Magnetic moments of Mg3Gd8Co (P63mc)

The starting structure is that of Tm8CoIn3 (P63mc), with Tm replaced by Gd, and In replaced by Mg.

VASP relaxed the atoms and the lattice in PBE+U, with PBE PAW potentials (Mg, Co, Gd), a 520 eV cutoff, Gaussian smearing of 0.1 eV, U = 6 eV on Gd f and 3×3×4 k-points along the computed cell's own vectors. The spins are collinear and spin–orbit coupling is left out, so no moment has an orbital part. An atom's moment is the part within a sphere round it, so the atoms' moments needn't add up to the cell's. In a test, such moments on V to Ni lay typically 0.2 to 0.4 μB from measured ordered moments.

Computing times, on virtual CPUs of a shared Intel Xeon server
Method | k-points | Work | Runs | Total CPU time
PBE+U (VASP) | 3×3×4 | 1 cell of 24 atoms, relaxed | 4 | 84 h
A total includes any relaxation, mostly from another method's geometry, and further runs for band edges, spin states, other properties or references, whose cells and meshes can differ.

The PBE+U formation energy is against the pure elements, each relaxed by the same method, and has no fitted corrections. In a test on known compounds, such values lay typically 0.05 eV per atom from measured enthalpies, and over 0.18 in one case of ten. It doesn't show whether the crystal is stable against other compounds.

The crystal is hexagonal (P63mc). Its 24-atom cell in fractional coordinates:
a, b, c = 10.761, 10.761, 6.918 Å; α, β, γ = 90°, 90°, 120°
Mg 0.676 0.838 0.2475
Mg 0.162 0.838 0.2475
Mg 0.162 0.324 0.2475
Mg 0.324 0.162 0.7475
Mg 0.838 0.162 0.7475
Mg 0.838 0.676 0.7475
Co 0.3333 0.6667 0.8159
Co 0.6667 0.3333 0.3159
Gd 0.0589 0.5295 0.0177
Gd 0.4705 0.5295 0.0177
Gd 0.4705 0.9411 0.0177
Gd 0.9411 0.4705 0.5177
Gd 0.5295 0.4705 0.5177
Gd 0.5295 0.0589 0.5177
Gd 0.3638 0.1819 0.2233
Gd 0.8181 0.1819 0.2233
Gd 0.8181 0.6362 0.2233
Gd 0.6362 0.8181 0.7233
Gd 0.1819 0.8181 0.7233
Gd 0.1819 0.3638 0.7233
Gd 0.3333 0.6667 0.4051
Gd 0.6667 0.3333 0.9051
Gd 0 0 0.9925
Gd 0 0 0.4925

Spin moments in μB, in the same order of atoms:
PBE+U: 0.00 0.00 0.00 0.00 0.00 0.00 −0.92 −0.92 7.04 7.04 7.04 7.04 7.04 7.04 7.06 7.06 7.06 7.06 7.06 7.06 7.01 7.01 7.15 7.15

Property | Method and value
Net spin moment of the 24-atom cell | PBE+U gives 120.78 μB
Formation energy | PBE+U gives −0.023 eV/atom
Volume | PBE+U gives 28.91 Å³ per atom

In PBE+U the state given has antiparallel spins that don't cancel, and no gap or one of under 0.1 eV. Its spins started with sizes of 2.5 μB on Co and 7 μB on Gd. The crystal was first relaxed from a start with the spin of Gd opposed to those of the 3d metals, and one other pattern of signs was then tried at that geometry. That ended with much the same moments as the first. An order that wasn't tried may lie lower. The relaxation kept the symmetry of the atoms and their starting spins. Any distortions of under 0.02 Å were then averaged out.